Computed properties of TaSbF (P3m1)

This crystal was modelled from TaPF (P3m1; itself made from HfS2 by substitution) by replacing P by Sb.

How was it computed?
Structure relaxed by PBE+D3(BJ) in the program GPAW.

Computing times, on virtual CPUs of a shared server
Method | k-points | One run
PBE+D3(BJ) (GPAW) | 14×14×7 | 3.7 min on 2 CPUs
r2SCAN+rVV10 (VASP) | 14×14×7 | not given
One run is the wall time to compute the 3-atom cell from scratch, at fixed geometry with those k-points, plus any analysis of its bands, orbitals and charges, which differs between methods.

The cell's proportions changed by 34% as it relaxed. The density of states is a broadened average over interpolated bands, and can be 20% or more from the value at the Fermi level itself. The Fermi velocity is from interpolated bands, which at times puts it 10 to 20% too low.

Where are the atoms?
The crystal is trigonal (P3m1). Its primitive cell in JSON:
{"lattice_angstrom": [[2.629, 0.0, -1.5178], [-2.629, 0.0, -1.5178], [0.0, 6.8463, 0.0]], "species": ["F", "Sb", "Ta"], "fractional": [[0.0, 0.0, 0.7447], [0.6667, 0.3333, 0.2994], [0.3333, 0.6667, 0.956]]}

What does the calculation predict?
Method | Formation energy (eV/atom) | Volume per atom (Å³) | Density of states at E_F (states/eV per atom) | Mean Fermi velocity (10⁵ m/s)
PBE+D3(BJ) | −0.854 | 18.21 | 0.37 | 5.9

It has no band gap in PBE+D3(BJ), and the states at the Fermi level are mainly Ta d.